Relaxed structures: YScAlN3

A uniaxial stress strained YScAlN3 along [0001]. Positive strain is tensile. The atoms and the rest of the lattice relaxed, so that the only stress is the imposed one.

YScAlN3 (P3m1), relaxed in LAK (VASP):
{"group": "P3m1", "cell": {"a": 3.213, "c": 7.808}, "sites": [["Al", "1a", 0, 0, 0.3271], ["N", "1a", 0, 0, 0.8472], ["N", "1b", "1/3", "2/3", 0.4687], ["N", "1c", "2/3", "1/3", 0.1823], ["Sc", "1b", "1/3", "2/3", 0.0165], ["Y", "1c", "2/3", "1/3", 0.6582]]}

YScAlN3 (P3m1), -2% uniaxial strain along [0001], relaxed in PBEsol (VASP):
{"group": "P3m1", "cell": {"a": 3.194, "c": 7.55}, "sites": [["Al", "1a", 0, 0, 0.327], ["N", "1a", 0, 0, 0.8471], ["N", "1b", "1/3", "2/3", 0.47], ["N", "1c", "2/3", "1/3", 0.1808], ["Sc", "1b", "1/3", "2/3", 0.0165], ["Y", "1c", "2/3", "1/3", 0.6586]]}

YScAlN3 (P3m1), -2% uniaxial strain along [0001], relaxed in LAK (VASP):
{"group": "P3m1", "cell": {"a": 3.225, "c": 7.651}, "sites": [["Al", "1a", 0, 0, 0.3269], ["N", "1a", 0, 0, 0.8473], ["N", "1b", "1/3", "2/3", 0.4685], ["N", "1c", "2/3", "1/3", 0.1823], ["Sc", "1b", "1/3", "2/3", 0.0169], ["Y", "1c", "2/3", "1/3", 0.6581]]}

YScAlN3 (P3m1), -1% uniaxial strain along [0001], relaxed in PBEsol (VASP):
{"group": "P3m1", "cell": {"a": 3.187, "c": 7.627}, "sites": [["Al", "1a", 0, 0, 0.3271], ["N", "1a", 0, 0, 0.8471], ["N", "1b", "1/3", "2/3", 0.4701], ["N", "1c", "2/3", "1/3", 0.1808], ["Sc", "1b", "1/3", "2/3", 0.0162], ["Y", "1c", "2/3", "1/3", 0.6587]]}

YScAlN3 (P3m1), -1% uniaxial strain along [0001], relaxed in LAK (VASP):
{"group": "P3m1", "cell": {"a": 3.219, "c": 7.73}, "sites": [["Al", "1a", 0, 0, 0.327], ["N", "1a", 0, 0, 0.8472], ["N", "1b", "1/3", "2/3", 0.4685], ["N", "1c", "2/3", "1/3", 0.1823], ["Sc", "1b", "1/3", "2/3", 0.0168], ["Y", "1c", "2/3", "1/3", 0.6582]]}

YScAlN3 (P3m1), +1% uniaxial strain along [0001], relaxed in PBEsol (VASP):
{"group": "P3m1", "cell": {"a": 3.174, "c": 7.781}, "sites": [["Al", "1a", 0, 0, 0.3273], ["N", "1a", 0, 0, 0.847], ["N", "1b", "1/3", "2/3", 0.4704], ["N", "1c", "2/3", "1/3", 0.1809], ["Sc", "1b", "1/3", "2/3", 0.0157], ["Y", "1c", "2/3", "1/3", 0.6588]]}

YScAlN3 (P3m1), +1% uniaxial strain along [0001], relaxed in LAK (VASP):
{"group": "P3m1", "cell": {"a": 3.207, "c": 7.886}, "sites": [["Al", "1a", 0, 0, 0.3271], ["N", "1a", 0, 0, 0.8472], ["N", "1b", "1/3", "2/3", 0.4688], ["N", "1c", "2/3", "1/3", 0.1824], ["Sc", "1b", "1/3", "2/3", 0.0162], ["Y", "1c", "2/3", "1/3", 0.6583]]}

YScAlN3 (P3m1), +2% uniaxial strain along [0001], relaxed in PBEsol (VASP):
{"group": "P3m1", "cell": {"a": 3.169, "c": 7.858}, "sites": [["Al", "1a", 0, 0, 0.3273], ["N", "1a", 0, 0, 0.8469], ["N", "1b", "1/3", "2/3", 0.4705], ["N", "1c", "2/3", "1/3", 0.1809], ["Sc", "1b", "1/3", "2/3", 0.0155], ["Y", "1c", "2/3", "1/3", 0.6589]]}

YScAlN3 (P3m1), +2% uniaxial strain along [0001], relaxed in LDA (Quantum ESPRESSO):
{"group": "P3m1", "cell": {"a": 3.143, "c": 7.797}, "sites": [["Al", "1a", 0, 0, 0.327], ["N", "1a", 0, 0, 0.8477], ["N", "1b", "1/3", "2/3", 0.4699], ["N", "1c", "2/3", "1/3", 0.1804], ["Sc", "1b", "1/3", "2/3", 0.016], ["Y", "1c", "2/3", "1/3", 0.6591]]}

YScAlN3 (P3m1), +2% uniaxial strain along [0001], relaxed in LAK (VASP):
{"group": "P3m1", "cell": {"a": 3.202, "c": 7.964}, "sites": [["Al", "1a", 0, 0, 0.3272], ["N", "1a", 0, 0, 0.8472], ["N", "1b", "1/3", "2/3", 0.4689], ["N", "1c", "2/3", "1/3", 0.1825], ["Sc", "1b", "1/3", "2/3", 0.0159], ["Y", "1c", "2/3", "1/3", 0.6583]]}

YScAlN3 (P3m1), +2% uniaxial strain along [0001], other dimensions held, relaxed in PBEsol (VASP):
{"group": "P3m1", "cell": {"a": 3.18, "c": 7.858}, "sites": [["Al", "1a", 0, 0, 0.3274], ["N", "1a", 0, 0, 0.8467], ["N", "1b", "1/3", "2/3", 0.4707], ["N", "1c", "2/3", "1/3", 0.1807], ["Sc", "1b", "1/3", "2/3", 0.0155], ["Y", "1c", "2/3", "1/3", 0.6589]]}

YScAlN3 (P3m1), +2% uniaxial strain along [0001], other dimensions held, relaxed in LAK (VASP):
{"group": "P3m1", "cell": {"a": 3.213, "c": 7.964}, "sites": [["Al", "1a", 0, 0, 0.3272], ["N", "1a", 0, 0, 0.8471], ["N", "1b", "1/3", "2/3", 0.4691], ["N", "1c", "2/3", "1/3", 0.1823], ["Sc", "1b", "1/3", "2/3", 0.0159], ["Y", "1c", "2/3", "1/3", 0.6584]]}
